Relaxed structures: MgCdSn2O6

In MgCdSn2O6, one Cd atom in 4 was replaced by Al or Sb. All runs used one cell of 40 atoms, in which the atoms and the lattice relaxed.

Al substituting for Cd in MgCdSn2O6 (R3), 1 in 4, relaxed in PBEsol (VASP):
{"group": "R3", "cell": {"a": 10.756, "c": 14.282}, "sites": [["Al", "3a", 0, 0, 0.3568], ["Cd", "9b", 0.002, 0.5013, 0.3688], ["Mg", "3a", 0, 0, 0.6425], ["Mg", "9b", 0.1666, 0.3352, 0.9767], ["O", "9b", 0.0031, 0.1452, 0.2541], ["O", "9b", 0.0124, 0.6773, 0.5738], ["O", "9b", 0.0135, 0.1794, 0.5802], ["O", "9b", 0.0334, 0.3479, 0.0856], ["O", "9b", 0.0352, 0.8496, 0.0849], ["O", "9b", 0.1563, 0.132, 0.7483], ["O", "9b", 0.1623, 0.4858, 0.5761], ["O", "9b", 0.1686, 0.1579, 0.4136], ["Sn", "3a", 0, 0, 0.1487], ["Sn", "3a", 0, 0, 0.852], ["Sn", "9b", 0.0053, 0.502, 0.1493], ["Sn", "9b", 0.1648, 0.3335, 0.1886]]}

Sb substituting for Cd in MgCdSn2O6 (R3), 1 in 4, relaxed in PBEsol (VASP):
{"group": "R3", "cell": {"a": 10.878, "c": 14.425}, "sites": [["Cd", "9b", 0.0033, 0.5012, 0.3705], ["Mg", "3a", 0, 0, 0.6429], ["Mg", "9b", 0.0063, 0.5047, 0.6428], ["O", "9b", 0.0119, 0.176, 0.5759], ["O", "9b", 0.0139, 0.6786, 0.5766], ["O", "9b", 0.0326, 0.8514, 0.0848], ["O", "9b", 0.0354, 0.3523, 0.0848], ["O", "9b", 0.1414, 0.6786, 0.0814], ["O", "9b", 0.1511, 0.0018, 0.2473], ["O", "9b", 0.1531, 0.1313, 0.75], ["O", "9b", 0.1652, 0.488, 0.5777], ["Sb", "3a", 0, 0, 0.3647], ["Sn", "3a", 0, 0, 0.1469], ["Sn", "3a", 0, 0, 0.8515], ["Sn", "9b", 0.1655, 0.8321, 0.1864], ["Sn", "9b", 0.166, 0.3351, 0.4863]]}
